Relaxed structures: ScTaO4

Films of ScTaO4 with (100) faces were cut to different thicknesses. Each has the bulk's composition, and bare surfaces. Indices refer to the conventional cell of the ordered crystal (Cmmm). On the tetragonal axes of the simpler crystal in which Sc and Ta aren't told apart, (100) is of the type {110}. The in-plane lattice was held at the bulk's, and all atoms relaxed.

The (100) surface of ScTaO4 (Cmmm), 6.7 Å film, relaxed in PBE (VASP):
12
Lattice="3.1373 0 0 0 6.9402 0 0 0 19.1167" pbc="T T F"
O 1.569 3.47 6.296
Sc 0 3.47 7.343
O 0 1.24 7.784
O 0 5.7 7.784
Ta 1.569 0 8.135
O 1.569 3.47 9.19
O 1.569 0 9.927
Ta 1.569 3.47 10.982
O 0 2.23 11.333
O 0 4.711 11.333
Sc 0 0 11.774
O 1.569 0 12.821

The (100) surface of ScTaO4 (Cmmm), 10.1 Å film, relaxed in PBE (VASP):
18
Lattice="3.1373 0 0 0 6.9402 0 0 0 22.4727" pbc="T T F"
O 1.569 3.47 6.51
Sc 0 3.47 7.601
O 0 1.207 7.662
O 0 5.733 7.662
Ta 1.569 0 7.96
O 1.569 3.47 9.308
O 1.569 0 9.808
Sc 0 0 11.236
O 0 2.094 11.236
Ta 1.569 3.47 11.236
O 0 4.846 11.236
O 1.569 0 12.665
O 1.569 3.47 13.165
Ta 1.569 0 14.513
O 0 1.207 14.81
O 0 5.733 14.81
Sc 0 3.47 14.872
O 1.569 3.47 15.963

The (100) surface of ScTaO4 (Cmmm), 13.4 Å film, relaxed in PBE (VASP):
24
Lattice="3.1373 0 0 0 6.9402 0 0 0 25.8286" pbc="T T F"
O 1.569 3.47 6.309
Sc 0 3.47 7.373
O 0 1.224 7.694
O 0 5.717 7.694
Ta 1.569 0 8.026
O 1.569 3.47 9.154
O 1.569 0 9.841
Ta 1.569 3.47 10.995
O 0 2.164 11.16
O 0 4.776 11.16
Sc 0 0 11.47
O 1.569 0 12.675
O 1.569 3.47 13.153
Sc 0 3.47 14.359
O 0 1.306 14.669
O 0 5.634 14.669
Ta 1.569 0 14.834
O 1.569 3.47 15.987
O 1.569 0 16.675
Ta 1.569 3.47 17.803
O 0 2.246 18.135
O 0 4.694 18.135
Sc 0 0 18.456
O 1.569 0 19.52
